Relaxed structures: Pb4SnSe5

Films of Pb4SnSe5 with (100) faces were cut to different thicknesses. Each has the bulk's composition, and bare surfaces. Indices refer to the conventional cell of the ordered crystal (I4/mmm). On the cubic axes of the simpler crystal in which Sn and Pb aren't told apart, (100) is of the type {110}. The in-plane lattice was held at the bulk's, and all atoms relaxed.

The (100) surface of Pb4SnSe5 (I4/mmm), 4.3 Å film, relaxed in LDA (Quantum ESPRESSO):
20
Lattice="30.0316 0 0 0 4.2449 0 0 0 15.1272" pbc="T T F"
Pb 3.006 2.122 6.474
Pb 27.026 2.122 6.474
Pb 9.046 2.122 6.607
Sn 15.016 2.122 6.613
Pb 20.986 2.122 6.607
Se 6.013 2.122 6.717
Se 24.018 2.122 6.717
Se 0 2.122 6.789
Se 12.059 2.122 6.855
Se 17.972 2.122 6.855
Se 2.957 0 8.273
Se 15.016 0 8.338
Se 27.075 0 8.273
Se 9.003 0 8.41
Se 21.029 0 8.41
Sn 0 0 8.514
Pb 5.97 0 8.521
Pb 24.061 0 8.521
Pb 12.01 0 8.653
Pb 18.021 0 8.653

The (100) surface of Pb4SnSe5 (I4/mmm), 6.4 Å film, relaxed in LDA (Quantum ESPRESSO):
30
Lattice="30.0316 0 0 0 4.2449 0 0 0 17.2544" pbc="T T F"
Se 12.102 2.122 6.545
Se 17.93 2.122 6.545
Pb 3.284 2.122 6.593
Se 6.003 2.122 6.577
Pb 9.293 2.122 6.584
Pb 20.739 2.122 6.584
Se 24.029 2.122 6.577
Pb 26.747 2.122 6.593
Sn 15.016 2.122 6.66
Se 0 2.122 6.868
Sn 0 0 8.627
Se 2.948 0 8.627
Pb 6.049 0 8.627
Se 9.048 0 8.627
Pb 12.051 0 8.627
Se 15.016 0 8.627
Pb 17.98 0 8.627
Se 20.984 0 8.627
Pb 23.982 0 8.627
Se 27.084 0 8.627
Se 0 2.122 10.386
Sn 15.016 2.122 10.595
Pb 3.284 2.122 10.662
Se 6.003 2.122 10.678
Pb 9.293 2.122 10.67
Se 12.102 2.122 10.71
Se 17.93 2.122 10.71
Pb 20.739 2.122 10.67
Se 24.029 2.122 10.678
Pb 26.747 2.122 10.662

The (100) surface of Pb4SnSe5 (I4/mmm), 8.5 Å film, relaxed in LDA (Quantum ESPRESSO):
40
Lattice="30.0316 0 0 0 4.2449 0 0 0 19.3816" pbc="T T F"
Pb 3.031 2.122 6.528
Se 6.02 2.122 6.525
Se 24.012 2.122 6.525
Pb 27 2.122 6.528
Se 0 2.122 6.645
Pb 9.057 2.122 6.643
Se 12.058 2.122 6.643
Se 17.973 2.122 6.643
Pb 20.975 2.122 6.643
Sn 15.016 2.122 6.694
Sn 0 0 8.41
Se 2.963 0 8.379
Pb 5.989 0 8.396
Pb 24.043 0 8.396
Se 27.069 0 8.379
Se 9.001 0 8.5
Pb 12.021 0 8.511
Se 15.016 0 8.48
Pb 18.011 0 8.511
Se 21.031 0 8.5
Se 0 2.122 10.902
Pb 2.995 2.122 10.871
Se 6.015 2.122 10.882
Se 24.017 2.122 10.882
Pb 27.036 2.122 10.871
Pb 9.027 2.122 10.985
Se 12.053 2.122 11.003
Sn 15.016 2.122 10.971
Se 17.979 2.122 11.003
Pb 21.004 2.122 10.985
Sn 0 0 12.687
Se 2.957 0 12.739
Pb 5.959 0 12.738
Se 15.016 0 12.737
Pb 24.072 0 12.738
Se 27.074 0 12.739
Se 8.996 0 12.857
Pb 11.985 0 12.853
Pb 18.047 0 12.853
Se 21.036 0 12.857
